Relaxed structures: IrCo

In IrCo, every Co atom was replaced by Ru or Pt. Each began in the structure of IrCo, and the atoms and the lattice relaxed within its symmetry.

IrRu (I41/amd), relaxed in PBEsol (GPAW):
{"group": "I4_1/amd", "origin": 2, "cell": {"a": 3.796, "c": 7.589}, "sites": [["Ir", "4a", 0, 0.25, 0.875], ["Ru", "4b", 0, 0.25, 0.375]]}

IrPt (I41/amd), relaxed in PBEsol (GPAW):
{"group": "I4_1/amd", "origin": 2, "cell": {"a": 3.869, "c": 7.757}, "sites": [["Ir", "4a", 0, 0.25, 0.875], ["Pt", "4b", 0, 0.25, 0.375]]}

IrPt (I41/amd), held on the lattice of IrCo, relaxed in PBEsol (GPAW):
{"group": "I4_1/amd", "origin": 2, "cell": {"a": 3.622, "c": 7.417}, "sites": [["Ir", "4a", 0, 0.25, 0.875], ["Pt", "4b", 0, 0.25, 0.375]]}
